Relaxed structures: GeO2

The amount of Se in GeO2 was varied, by putting it in place of one Ge atom in cells of 48, 24 and 12 atoms. In each cell the atoms and the lattice relaxed.

GeO2 (P42/mnm), relaxed in HISS (our DFT code):
{"group": "P4_2/mnm", "cell": {"a": 4.375, "c": 2.846}, "sites": [["Ge", "2a", 0, 0, 0], ["O", "4f", 0.194, 0.806, 0.5]]}

Se substituting for Ge in GeO2 (P42/mnm), 6.25% Se, relaxed in HSE06 (our DFT code):
{"group": "Fmmm", "cell": {"a": 11.525, "b": 12.506, "c": 12.538}, "sites": [["Ge", "4b", 0, 0, 0.5], ["Ge", "8c", 0, 0.25, 0.25], ["Ge", "8f", 0.25, 0.25, 0.25], ["Ge", "8g", 0.2469, 0, 0.5], ["Ge", "16n", 0.1257, 0, 0.253], ["Ge", "16o", 0.1257, 0.249, 0.5], ["O", "8i", 0, 0, 0.1596], ["O", "8i", 0, 0, 0.3493], ["O", "16j", 0.25, 0.25, 0.0973], ["O", "16m", 0, 0.2481, 0.0962], ["O", "16n", 0.2497, 0, 0.1535], ["O", "16o", 0.1239, 0.0969, 0.5], ["O", "16o", 0.1333, 0.0993, 0], ["O", "32p", 0.1249, 0.1534, 0.2511], ["Se", "4a", 0, 0, 0]]}

Se substituting for Ge in GeO2 (P42/mnm), 6.25% Se, relaxed in PBEsol (our DFT code):
{"group": "Fmmm", "cell": {"a": 11.614, "b": 12.564, "c": 12.595}, "sites": [["Ge", "4b", 0, 0, 0.5], ["Ge", "8c", 0, 0.25, 0.25], ["Ge", "8f", 0.25, 0.25, 0.25], ["Ge", "8g", 0.2469, 0, 0.5], ["Ge", "16n", 0.1257, 0, 0.253], ["Ge", "16o", 0.1257, 0.249, 0.5], ["O", "8i", 0, 0, 0.1596], ["O", "8i", 0, 0, 0.3493], ["O", "16j", 0.25, 0.25, 0.0973], ["O", "16m", 0, 0.2479, 0.0962], ["O", "16n", 0.2495, 0, 0.1534], ["O", "16o", 0.1239, 0.0968, 0.5], ["O", "16o", 0.1332, 0.0993, 0], ["O", "32p", 0.1249, 0.1533, 0.2511], ["Se", "4a", 0, 0, 0]]}

Se substituting for Ge in GeO2 (P42/mnm), 6.25% Se, relaxed in r2SCAN (our DFT code):
{"group": "Fmmm", "cell": {"a": 11.562, "b": 12.515, "c": 12.548}, "sites": [["Ge", "4b", 0, 0, 0.5], ["Ge", "8c", 0, 0.25, 0.25], ["Ge", "8f", 0.25, 0.25, 0.25], ["Ge", "8g", 0.2467, 0, 0.5], ["Ge", "16n", 0.1257, 0, 0.2531], ["Ge", "16o", 0.1257, 0.249, 0.5], ["O", "8i", 0, 0, 0.1599], ["O", "8i", 0, 0, 0.3496], ["O", "16j", 0.25, 0.25, 0.0975], ["O", "16m", 0, 0.2479, 0.0964], ["O", "16n", 0.2496, 0, 0.1533], ["O", "16o", 0.1238, 0.097, 0.5], ["O", "16o", 0.1339, 0.0997, 0], ["O", "32p", 0.1249, 0.1532, 0.2511], ["Se", "4a", 0, 0, 0]]}

Se substituting for Ge in GeO2 (P42/mnm), 6.25% Se, relaxed in HISS (our DFT code):
{"group": "Fmmm", "cell": {"a": 11.456, "b": 12.411, "c": 12.444}, "sites": [["Ge", "4b", 0, 0, 0.5], ["Ge", "8c", 0, 0.25, 0.25], ["Ge", "8f", 0.25, 0.25, 0.25], ["Ge", "8g", 0.2469, 0, 0.5], ["Ge", "16n", 0.1256, 0, 0.2529], ["Ge", "16o", 0.1257, 0.2491, 0.5], ["O", "8i", 0, 0, 0.1596], ["O", "8i", 0, 0, 0.3495], ["O", "16j", 0.25, 0.25, 0.0975], ["O", "16m", 0, 0.2481, 0.0964], ["O", "16n", 0.2497, 0, 0.1533], ["O", "16o", 0.1239, 0.0971, 0.5], ["O", "16o", 0.1335, 0.0995, 0], ["O", "32p", 0.1249, 0.1532, 0.2511], ["Se", "4a", 0, 0, 0]]}

Se substituting for Ge in GeO2 (P42/mnm), 6.25% Se, relaxed in LDA (CP2K):
{"group": "Fmmm", "cell": {"a": 11.498, "b": 12.398, "c": 12.436}, "sites": [["Ge", "4b", 0, 0, 0.5], ["Ge", "8c", 0, 0.25, 0.25], ["Ge", "8f", 0.25, 0.25, 0.25], ["Ge", "8g", 0.2466, 0, 0.5], ["Ge", "16n", 0.1257, 0, 0.2532], ["Ge", "16o", 0.1258, 0.249, 0.5], ["O", "8i", 0, 0, 0.1607], ["O", "8i", 0, 0, 0.3495], ["O", "16j", 0.25, 0.25, 0.0972], ["O", "16m", 0, 0.2476, 0.0961], ["O", "16n", 0.2497, 0, 0.1536], ["O", "16o", 0.1238, 0.0967, 0.5], ["O", "16o", 0.1345, 0.0995, 0], ["O", "32p", 0.1249, 0.1535, 0.2513], ["Se", "4a", 0, 0, 0]]}

Se substituting for Ge in GeO2 (P42/mnm), 12.5% Se, relaxed in HSE06 (our DFT code):
{"group": "Immm", "cell": {"a": 6.275, "b": 6.31, "c": 11.591}, "sites": [["Ge", "2c", 0, 0, 0.5], ["Ge", "4i", 0, 0, 0.2536], ["Ge", "4j", 0, 0.5, 0.1264], ["Ge", "4j", 0, 0.5, 0.3735], ["O", "4g", 0, 0.3144, 0], ["O", "4h", 0, 0.3089, 0.5], ["O", "8l", 0, 0.3063, 0.2491], ["O", "8m", 0.1926, 0, 0.3765], ["O", "8m", 0.1986, 0, 0.1336], ["Se", "2a", 0, 0, 0]]}

Se substituting for Ge in GeO2 (P42/mnm), 12.5% Se, relaxed in PBEsol (our DFT code):
{"group": "Immm", "cell": {"a": 6.305, "b": 6.338, "c": 11.68}, "sites": [["Ge", "2c", 0, 0, 0.5], ["Ge", "4i", 0, 0, 0.2536], ["Ge", "4j", 0, 0.5, 0.1264], ["Ge", "4j", 0, 0.5, 0.3736], ["O", "4g", 0, 0.3144, 0], ["O", "4h", 0, 0.3088, 0.5], ["O", "8l", 0, 0.3062, 0.2492], ["O", "8m", 0.1927, 0, 0.3764], ["O", "8m", 0.1985, 0, 0.1335], ["Se", "2a", 0, 0, 0]]}

Se substituting for Ge in GeO2 (P42/mnm), 12.5% Se, relaxed in r2SCAN (our DFT code):
{"group": "Immm", "cell": {"a": 6.281, "b": 6.316, "c": 11.633}, "sites": [["Ge", "2c", 0, 0, 0.5], ["Ge", "4i", 0, 0, 0.2538], ["Ge", "4j", 0, 0.5, 0.1265], ["Ge", "4j", 0, 0.5, 0.3735], ["O", "4g", 0, 0.3148, 0], ["O", "4h", 0, 0.3086, 0.5], ["O", "8l", 0, 0.3059, 0.2491], ["O", "8m", 0.1929, 0, 0.3765], ["O", "8m", 0.1993, 0, 0.1342], ["Se", "2a", 0, 0, 0]]}

Se substituting for Ge in GeO2 (P42/mnm), 12.5% Se, relaxed in HISS (our DFT code):
{"group": "Immm", "cell": {"a": 6.226, "b": 6.262, "c": 11.521}, "sites": [["Ge", "2c", 0, 0, 0.5], ["Ge", "4i", 0, 0, 0.2536], ["Ge", "4j", 0, 0.5, 0.1263], ["Ge", "4j", 0, 0.5, 0.3735], ["O", "4g", 0, 0.3143, 0], ["O", "4h", 0, 0.3086, 0.5], ["O", "8l", 0, 0.3059, 0.2491], ["O", "8m", 0.1929, 0, 0.3765], ["O", "8m", 0.199, 0, 0.1337], ["Se", "2a", 0, 0, 0]]}

Se substituting for Ge in GeO2 (P42/mnm), 12.5% Se, relaxed in LDA (CP2K):
{"group": "Immm", "cell": {"a": 6.223, "b": 6.264, "c": 11.572}, "sites": [["Ge", "2c", 0, 0, 0.5], ["Ge", "4i", 0, 0, 0.2539], ["Ge", "4j", 0, 0.5, 0.1265], ["Ge", "4j", 0, 0.5, 0.3734], ["O", "4g", 0, 0.3159, 0], ["O", "4h", 0, 0.3093, 0.5], ["O", "8l", 0, 0.3065, 0.249], ["O", "8m", 0.1923, 0, 0.3765], ["O", "8m", 0.199, 0, 0.1346], ["Se", "2a", 0, 0, 0]]}

Se substituting for Ge in GeO2 (P42/mnm), 25% Se, relaxed in HSE06 (our DFT code):
{"group": "Immm", "cell": {"a": 5.873, "b": 6.31, "c": 6.381}, "sites": [["Ge", "2b", 0, 0.5, 0.5], ["Ge", "4f", 0.2498, 0, 0.5], ["O", "4i", 0, 0, 0.3133], ["O", "4j", 0, 0.5, 0.1897], ["O", "8n", 0.2357, 0.3024, 0.5], ["Se", "2a", 0, 0, 0]]}

Se substituting for Ge in GeO2 (P42/mnm), 25% Se, relaxed in PBEsol (our DFT code):
{"group": "Immm", "cell": {"a": 5.918, "b": 6.34, "c": 6.408}, "sites": [["Ge", "2b", 0, 0.5, 0.5], ["Ge", "4f", 0.25, 0, 0.5], ["O", "4i", 0, 0, 0.3135], ["O", "4j", 0, 0.5, 0.1899], ["O", "8n", 0.2358, 0.3024, 0.5], ["Se", "2a", 0, 0, 0]]}

Se substituting for Ge in GeO2 (P42/mnm), 25% Se, relaxed in r2SCAN (our DFT code):
{"group": "Immm", "cell": {"a": 5.9, "b": 6.316, "c": 6.392}, "sites": [["Ge", "2b", 0, 0.5, 0.5], ["Ge", "4f", 0.25, 0, 0.5], ["O", "4i", 0, 0, 0.3138], ["O", "4j", 0, 0.5, 0.1899], ["O", "8n", 0.2345, 0.3017, 0.5], ["Se", "2a", 0, 0, 0]]}

Se substituting for Ge in GeO2 (P42/mnm), 25% Se, relaxed in HISS (our DFT code):
{"group": "Immm", "cell": {"a": 5.839, "b": 6.258, "c": 6.331}, "sites": [["Ge", "2b", 0, 0.5, 0.5], ["Ge", "4f", 0.2496, 0, 0.5], ["O", "4i", 0, 0, 0.3129], ["O", "4j", 0, 0.5, 0.19], ["O", "8n", 0.2354, 0.3019, 0.5], ["Se", "2a", 0, 0, 0]]}

Se substituting for Ge in GeO2 (P42/mnm), 25% Se, relaxed in LDA (CP2K):
{"group": "Immm", "cell": {"a": 5.875, "b": 6.259, "c": 6.341}, "sites": [["Ge", "2b", 0, 0.5, 0.5], ["Ge", "4f", 0.2497, 0, 0.5], ["O", "4i", 0, 0, 0.3146], ["O", "4j", 0, 0.5, 0.1893], ["O", "8n", 0.2338, 0.302, 0.5], ["Se", "2a", 0, 0, 0]]}
